Relaxed structures: Cs2InBiI6

Biaxial strain was applied to Cs2InBiI6 in the (111) plane. Positive strain is tensile. The atoms and the rest of the lattice relaxed, so that the only stress is the imposed one.

Cs2InBiI6 (Fm-3m), unstable to distortion according to a learned potential, relaxed in HSE06 (VASP):
{"group": "Fm-3m", "cell": {"a": 12.646}, "sites": [["Bi", "4a", 0, 0, 0], ["Cs", "8c", 0.25, 0.25, 0.25], ["I", "24e", 0, 0, 0.243], ["In", "4b", 0, 0, 0.5]]}

Cs2InBiI6 (Fm-3m), unstable to distortion according to a learned potential, relaxed in PBEsol (GPAW):
{"group": "Fm-3m", "cell": {"a": 12.376}, "sites": [["Bi", "4a", 0, 0, 0], ["Cs", "8c", 0.25, 0.25, 0.25], ["I", "24e", 0, 0, 0.2471], ["In", "4b", 0, 0, 0.5]]}

Cs2InBiI6 (Fm-3m), unstable to distortion according to a learned potential, relaxed in r2SCAN (VASP):
{"group": "Fm-3m", "cell": {"a": 12.577}, "sites": [["Bi", "4a", 0, 0, 0], ["Cs", "8c", 0.25, 0.25, 0.25], ["I", "24e", 0, 0, 0.2452], ["In", "4b", 0, 0, 0.5]]}

Cs2InBiI6 (Fm-3m), -3% biaxial strain in the (111) plane, relaxed in HSE06 (VASP):
{"group": "R-3m", "cell": {"a": 8.674, "c": 23.227}, "sites": [["Bi", "3a", 0, 0, 0], ["Cs", "6c", 0, 0, 0.2692], ["I", "18h", 0.0021, 0.501, 0.7439], ["In", "3b", 0, 0, 0.5]]}

Cs2InBiI6 (Fm-3m), -3% biaxial strain in the (111) plane, relaxed in PBEsol (GPAW):
{"group": "R-3m", "cell": {"a": 8.489, "c": 22.783}, "sites": [["Bi", "3a", 0, 0, 0], ["Cs", "6c", 0, 0, 0.2702], ["I", "18h", 0.003, 0.5015, 0.2547], ["In", "3b", 0, 0, 0.5]]}

Cs2InBiI6 (Fm-3m), -3% biaxial strain in the (111) plane, relaxed in r2SCAN (VASP):
{"group": "R-3m", "cell": {"a": 8.626, "c": 22.805}, "sites": [["Bi", "3a", 0, 0, 0], ["Cs", "6c", 0, 0, 0.2617], ["I", "18h", 0.0009, 0.5004, 0.7461], ["In", "3b", 0, 0, 0.5]]}

Cs2InBiI6 (Fm-3m), -1.5% biaxial strain in the (111) plane, relaxed in HSE06 (VASP):
{"group": "R-3m", "cell": {"a": 8.808, "c": 22.288}, "sites": [["Bi", "3a", 0, 0, 0], ["Cs", "6c", 0, 0, 0.2528], ["I", "18h", 0.0062, 0.5031, 0.7467], ["In", "3b", 0, 0, 0.5]]}

Cs2InBiI6 (Fm-3m), -1.5% biaxial strain in the (111) plane, relaxed in PBEsol (GPAW):
{"group": "R-3m", "cell": {"a": 8.62, "c": 21.841}, "sites": [["Bi", "3a", 0, 0, 0], ["Cs", "6c", 0, 0, 0.252], ["I", "18h", 0.0016, 0.5008, 0.7485], ["In", "3b", 0, 0, 0.5]]}

Cs2InBiI6 (Fm-3m), -1.5% biaxial strain in the (111) plane, relaxed in r2SCAN (VASP):
{"group": "R-3m", "cell": {"a": 8.759, "c": 22.185}, "sites": [["Bi", "3a", 0, 0, 0], ["Cs", "6c", 0, 0, 0.2505], ["I", "18h", 0.0041, 0.502, 0.7478], ["In", "3b", 0, 0, 0.5]]}

Cs2InBiI6 (Fm-3m), -1.5% biaxial strain in the (111) plane, relaxed in LDA (SIESTA):
{"group": "R-3m", "cell": {"a": 8.471, "c": 21.534}, "sites": [["Bi", "3a", 0, 0, 0], ["Cs", "6c", 0, 0, 0.2537], ["I", "18h", 0.0014, 0.5007, 0.251], ["In", "3b", 0, 0, 0.5]]}

Cs2InBiI6 (Fm-3m), +1.5% biaxial strain in the (111) plane, relaxed in HSE06 (VASP):
{"group": "R-3m", "cell": {"a": 9.076, "c": 21.529}, "sites": [["Bi", "3a", 0, 0, 0], ["Cs", "6c", 0, 0, 0.2449], ["I", "18h", 0.0129, 0.5064, 0.7488], ["In", "3b", 0, 0, 0.5]]}

Cs2InBiI6 (Fm-3m), +1.5% biaxial strain in the (111) plane, relaxed in PBEsol (GPAW):
{"group": "R-3m", "cell": {"a": 8.883, "c": 21.021}, "sites": [["Bi", "3a", 0, 0, 0], ["Cs", "6c", 0, 0, 0.2482], ["I", "18h", 0.0064, 0.5032, 0.7498], ["In", "3b", 0, 0, 0.5]]}

Cs2InBiI6 (Fm-3m), +1.5% biaxial strain in the (111) plane, relaxed in r2SCAN (VASP):
{"group": "R-3m", "cell": {"a": 9.026, "c": 21.41}, "sites": [["Bi", "3a", 0, 0, 0], ["Cs", "6c", 0, 0, 0.2481], ["I", "18h", 0.009, 0.5045, 0.7491], ["In", "3b", 0, 0, 0.5]]}

Cs2InBiI6 (Fm-3m), +1.5% biaxial strain in the (111) plane, relaxed in LDA (SIESTA):
{"group": "R-3m", "cell": {"a": 8.729, "c": 20.62}, "sites": [["Bi", "3a", 0, 0, 0], ["Cs", "6c", 0, 0, 0.2494], ["I", "18h", 0.0021, 0.5011, 0.7503], ["In", "3b", 0, 0, 0.5]]}

Cs2InBiI6 (Fm-3m), +3% biaxial strain in the (111) plane, relaxed in HSE06 (VASP):
{"group": "R-3m", "cell": {"a": 9.21, "c": 21.198}, "sites": [["Bi", "3a", 0, 0, 0], ["Cs", "6c", 0, 0, 0.2433], ["I", "18h", 0.0159, 0.508, 0.7496], ["In", "3b", 0, 0, 0.5]]}

Cs2InBiI6 (Fm-3m), +3% biaxial strain in the (111) plane, relaxed in PBEsol (GPAW):
{"group": "R-3m", "cell": {"a": 9.014, "c": 20.627}, "sites": [["Bi", "3a", 0, 0, 0], ["Cs", "6c", 0, 0, 0.2466], ["I", "18h", 0.0091, 0.5045, 0.7508], ["In", "3b", 0, 0, 0.5]]}

Cs2InBiI6 (Fm-3m), +3% biaxial strain in the (111) plane, relaxed in r2SCAN (VASP):
{"group": "R-3m", "cell": {"a": 9.159, "c": 21.057}, "sites": [["Bi", "3a", 0, 0, 0], ["Cs", "6c", 0, 0, 0.2475], ["I", "18h", 0.0117, 0.5059, 0.7499], ["In", "3b", 0, 0, 0.5]]}

Cs2InBiI6 (Fm-3m), +3% biaxial strain in the (111) plane, relaxed in LDA (SIESTA):
{"group": "R-3m", "cell": {"a": 8.858, "c": 20.211}, "sites": [["Bi", "3a", 0, 0, 0], ["Cs", "6c", 0, 0, 0.249], ["I", "18h", 0.004, 0.502, 0.7509], ["In", "3b", 0, 0, 0.5]]}

Cs2InBiI6 (Fm-3m), +3% biaxial strain in the (111) plane, other dimensions held, relaxed in HSE06 (VASP):
{"group": "R-3m", "cell": {"a": 9.21, "c": 21.903}, "sites": [["Bi", "3a", 0, 0, 0], ["Cs", "6c", 0, 0, 0.2373], ["I", "18h", 0.0176, 0.5088, 0.7487], ["In", "3b", 0, 0, 0.5]]}

Cs2InBiI6 (Fm-3m), +3% biaxial strain in the (111) plane, other dimensions held, relaxed in PBEsol (GPAW):
{"group": "R-3m", "cell": {"a": 9.014, "c": 21.436}, "sites": [["Bi", "3a", 0, 0, 0], ["Cs", "6c", 0, 0, 0.2352], ["I", "18h", 0.0118, 0.5059, 0.7504], ["In", "3b", 0, 0, 0.5]]}

Cs2InBiI6 (Fm-3m), +3% biaxial strain in the (111) plane, other dimensions held, relaxed in r2SCAN (VASP):
{"group": "R-3m", "cell": {"a": 9.159, "c": 21.783}, "sites": [["Bi", "3a", 0, 0, 0], ["Cs", "6c", 0, 0, 0.2432], ["I", "18h", 0.0131, 0.5065, 0.7489], ["In", "3b", 0, 0, 0.5]]}

Cs2InBiI6 (Fm-3m), +3% biaxial strain in the (111) plane, other dimensions held, relaxed in LDA (SIESTA):
{"group": "R-3m", "cell": {"a": 8.858, "c": 21.066}, "sites": [["Bi", "3a", 0, 0, 0], ["Cs", "6c", 0, 0, 0.2371], ["I", "18h", 0.0083, 0.5042, 0.7514], ["In", "3b", 0, 0, 0.5]]}
